Relaxed structures: Ge2Al2S5

Sheets with different numbers of (0001) layers were taken from layered Ge2Al2S5, stacked as in the bulk. Indices refer to the conventional cell of the ordered crystal (P-3m1). Each sheet stands free in vacuum, and its atoms and in-plane lattice relaxed.

Ge2Al2S5 (P-3m1), relaxed in rev-vdW-DF2 (Quantum ESPRESSO):
{"group": "P-3m1", "cell": {"a": 3.625, "c": 15.069}, "sites": [["Al", "2c", 0, 0, 0.3253], ["Ge", "2d", "1/3", "2/3", 0.8925], ["S", "1a", 0, 0, 0], ["S", "2d", "1/3", "2/3", 0.2174], ["S", "2d", "1/3", "2/3", 0.6028]]}

A sheet of Ge2Al2S5 (P-3m1), 1 layer, relaxed in rev-vdW-DF2 (Quantum ESPRESSO):
9
Lattice="3.6224 0 0 -1.8112 3.1371 0 0 0 24.9889" pbc="T T F"
S 1.811 1.046 6.503
Al 0 0 7.587
S 0 2.091 9.216
Ge 1.811 1.046 10.872
S 0 0 12.494
Ge 0 2.091 14.117
S 1.811 1.046 15.773
Al 0 0 17.402
S 0 2.091 18.486

A sheet of Ge2Al2S5 (P-3m1), 2 layers, relaxed in rev-vdW-DF2 (Quantum ESPRESSO):
18
Lattice="3.6227 0 0 -1.8114 3.1374 0 0 0 40.0709" pbc="T T F"
S 1.811 1.046 6.484
Al 0 0 7.568
S 0 2.092 9.197
Ge 1.811 1.046 10.854
S 0 0 12.477
Ge 0 2.092 14.101
S 1.811 1.046 15.759
Al 0 0 17.387
S 0 2.092 18.472
S 1.811 1.046 21.599
Al 0 0 22.684
S 0 2.092 24.312
Ge 1.811 1.046 25.97
S 0 0 27.593
Ge 0 2.092 29.217
S 1.811 1.046 30.874
Al 0 0 32.503
S 0 2.092 33.587
